Relaxed structures: Ti8Zn

Films of Ti8Zn were cut with (100) or (110) faces. Each has the bulk's composition, and bare surfaces. Indices refer to the conventional cell of the ordered crystal (I4/mmm). On the cubic axes of the simpler crystal in which Ti and Zn aren't told apart, (100) is of the type {110} and (110) is of the type {100}. The in-plane lattice was held at the bulk's, and all atoms relaxed.

The (100) surface of Ti8Zn (I4/mmm), 8.6 Å film, relaxed in r2SCAN (VASP):
18
Lattice="8.7245 0 0 0 3.988 0 0 0 20.1956" pbc="T T F"
Ti 3.026 0 6.543
Ti 5.698 0 6.543
Ti 0 0 6.626
Zn 4.362 1.994 7.866
Ti 1.479 1.994 7.981
Ti 7.246 1.994 7.981
Ti 2.883 0 9.331
Ti 5.841 0 9.331
Ti 0 0 9.381
Ti 4.362 1.994 10.815
Ti 1.479 1.994 10.864
Ti 7.245 1.994 10.864
Ti 2.884 0 12.215
Ti 5.841 0 12.215
Zn 0 0 12.33
Ti 4.362 1.994 13.57
Ti 1.336 1.994 13.653
Ti 7.388 1.994 13.653

The (100) surface of Ti8Zn (I4/mmm), 8.6 Å film, relaxed in PBEsol (VASP):
18
Lattice="8.6344 0 0 0 3.9093 0 0 0 20.1956" pbc="T T F"
Ti 3.006 0 6.586
Ti 5.628 0 6.586
Ti 0 0 6.678
Zn 4.317 1.955 7.896
Ti 1.467 1.955 8.002
Ti 7.167 1.955 8.002
Ti 2.862 0 9.341
Ti 5.772 0 9.341
Ti 0 0 9.397
Ti 4.317 1.955 10.799
Ti 1.455 1.955 10.855
Ti 7.179 1.955 10.855
Ti 2.85 0 12.193
Ti 5.784 0 12.193
Zn 0 0 12.299
Ti 4.317 1.955 13.518
Ti 1.311 1.955 13.61
Ti 7.323 1.955 13.61

The (110) surface of Ti8Zn (I4/mmm), 12.2 Å film, relaxed in r2SCAN (VASP):
18
Lattice="6.4834 -0.018 0 -1.216 3.7981 0 0 0 23.1857" pbc="T T F"
Ti 0 0 6.544
Ti 3.943 1.262 6.542
Ti 1.325 2.518 6.542
Ti 1.94 0.621 8.41
Ti 3.328 3.159 8.41
Zn -0.608 1.899 8.491
Ti 0 0 10.599
Ti 3.908 1.251 10.575
Ti 1.36 2.529 10.575
Ti 1.968 0.63 12.611
Ti -0.608 1.899 12.587
Ti 3.3 3.15 12.611
Zn 0 0 14.695
Ti 3.936 1.26 14.776
Ti 1.332 2.52 14.776
Ti 1.933 0.619 16.644
Ti -0.608 1.899 16.641
Ti 3.335 3.161 16.644

The (110) surface of Ti8Zn (I4/mmm), 12.2 Å film, relaxed in PBEsol (VASP):
18
Lattice="6.4107 0 0 -1.192 3.7231 0 0 0 23.1857" pbc="T T F"
Ti 0 0 6.584
Ti 3.891 1.246 6.586
Ti 1.328 2.477 6.586
Ti 1.914 0.613 8.449
Ti 3.304 3.11 8.449
Zn -0.596 1.862 8.518
Ti 0 0 10.603
Ti 3.868 1.239 10.58
Ti 1.35 2.485 10.58
Ti 1.946 0.623 12.605
Ti -0.596 1.862 12.583
Ti 3.272 3.1 12.605
Zn 0 0 14.668
Ti 3.9 1.249 14.737
Ti 1.318 2.474 14.737
Ti 1.924 0.616 16.6
Ti -0.596 1.862 16.602
Ti 3.295 3.107 16.6
